Relaxed structures: AlAs

Biaxial strain was applied to AlAs in the (111) plane. Positive strain is tensile. The atoms and the rest of the lattice relaxed, so that the only stress is the imposed one.

AlAs (F-43m), -1% biaxial strain in the (111) plane, relaxed in PBE (ABINIT):
{"group": "R3m", "cell": {"a": 4.011, "c": 9.973}, "sites": [["Al", "3a", 0, 0, 0.9993], ["As", "3a", 0, 0, 0.7507]]}

AlAs (F-43m), +1% biaxial strain in the (111) plane, relaxed in PBE (ABINIT):
{"group": "R3m", "cell": {"a": 4.092, "c": 9.875}, "sites": [["Al", "3a", 0, 0, 0.9993], ["As", "3a", 0, 0, 0.2507]]}

AlAs (F-43m), +2% biaxial strain in the (111) plane, relaxed in PBE (ABINIT):
{"group": "R3m", "cell": {"a": 4.132, "c": 9.83}, "sites": [["Al", "3a", 0, 0, 0.9987], ["As", "3a", 0, 0, 0.2513]]}

AlAs (F-43m), +2% biaxial strain in the (111) plane, other dimensions held, relaxed in PBE (ABINIT):
{"group": "R3m", "cell": {"a": 4.132, "c": 9.923}, "sites": [["Al", "3a", 0, 0, 0.9991], ["As", "3a", 0, 0, 0.2509]]}
